In4AlBAs6 (P3m1)

In4AlBAs6 was built from Ga4AlBN6 (P3m1; itself made from GaN by substitution) by replacing Ga by In, then replacing N by As.

Method
The geometry is from PBEsol (Quantum ESPRESSO, 50 Ry cutoff) under symmetry constraints. Single-point runs followed with the hybrid r2SCAN0 (VASP). Values from the machine-learned potential PET-OMAD-S follow a separate relaxation.

Computing times, on virtual CPUs of a shared server
Method | k-points | One run
PBEsol (Quantum ESPRESSO) | 7×7×1 | 2.2 min on 4 CPUs
LAK (VASP) | 7×7×1 | not given
r2SCAN0 (VASP) | 4×4×1 | not given
PET-OMAD-S | n/a | under 1 s on 1 CPU
One run is the wall time to compute the 12-atom cell from scratch, at fixed geometry with those k-points, plus any analysis of its bands, orbitals and charges, which differs between methods.

A machine-learned potential finds that this structure, once disturbed, distorts and gains at least 52 meV per atom.

Structure
Trigonal, P3m1 (No. 156), with a = 4.098 Å, c = 20.520 Å
B 1b (1/3, 2/3, 0.5110)
As 1b (1/3, 2/3, 0.3022), 1a (0, 0, 0.1253), 1b (1/3, 2/3, 0.6132), 1a (0, 0, 0.4806), 1b (1/3, 2/3, 0.9484), 1a (0, 0, 0.7713)
Al 1a (0, 0, 0.6519)
In 1b (1/3, 2/3, 0.1750), 1a (0, 0, 0.3522), 1b (1/3, 2/3, 0.8211), 1a (0, 0, 0.9979)

Al has 4 As at 2.45 to 2.50 Å; In has 4 As at 2.57 to 2.64 Å; B has 4 As at 2.10 to 2.45 Å.

Stability
At 0 K, PET-OMAD-S finds no imaginary vibration in a supercell of 48 atoms.

Properties
Property | Method and value
Band gap (eV) | PBEsol gives 0.00, r2SCAN0 gives 0.54
Formation energy (eV/atom) | PBEsol gives −0.007, PET-OMAD-S gives −0.018
Volume per atom (Å³) | PBEsol gives 24.87, PET-OMAD-S gives 24.91
Bulk modulus (GPa) | PET-OMAD-S gives 60

It has no band gap in PBEsol.